Crystal record: BaSrHfSnO6 (P42/mmc)

This crystal was modelled from BaSrHfZrO6 (F-43m) by rearranging the Zr and Hf atoms into a pattern of space group P42/mmc, then replacing Zr by Sn.

The geometry is from PBEsol (420 eV cutoff) under symmetry constraints. Values from the machine-learned potential MACE-MPA-0 follow a separate relaxation.

Computing times, on virtual CPUs of a shared Intel Xeon (Granite Rapids) server
Method | k-points | One run
PBEsol | 4×4×3 | 40 s on 1 CPU
MACE-MPA-0 | n/a | under 1 s on 1 CPU
One run is the wall time to compute the 20-atom cell from scratch, at fixed geometry with those k-points, plus any analysis of its bands, orbitals and charges, which differs between methods.

A machine-learned potential finds that this structure, once disturbed, distorts and gains at least 7 meV per atom.

The crystal is tetragonal (P42/mmc). Its primitive cell in extended XYZ format, in Å:
20
Lattice="0 4.102 -4.102 0 4.102 4.102 8.2557 0 0" pbc="T T T"
O 2.058 0 0
O 6.186 4.102 0
O 6.186 0 0
O 2.058 4.102 0
O 4.122 6.158 0
O 8.25 2.047 0
O 4.122 2.047 0
O 8.25 6.158 0
O 4.122 4.102 2.056
O 8.25 4.102 -2.056
O 4.122 4.102 -2.056
O 8.25 4.102 2.056
Sr 6.186 2.051 2.051
Sr 2.058 2.051 -2.051
Sn 4.122 0 0
Sn 8.25 0 0
Hf 8.25 4.102 0
Hf 4.122 4.102 0
Ba 2.058 2.051 2.051
Ba 6.186 2.051 -2.051

Property | Method and value
Band gap (eV) | PBEsol gives 3.50
Formation energy (eV/atom) | PBEsol gives −2.860, MACE-MPA-0 gives −2.932
Volume per atom (Å³) | PBEsol gives 13.89, MACE-MPA-0 gives 14.38
Bulk modulus (GPa) | PBEsol gives 164, MACE-MPA-0 gives 145
Harmonic-mean electron mass (m_e) | PBEsol gives 0.344

In PBEsol the gap is direct; the valence edge is mainly O p; the conduction edge is mainly Sn s and O s.

At 0 K, PBEsol finds it unstable, with imaginary vibration at the zone centre (down to 130i cm⁻¹).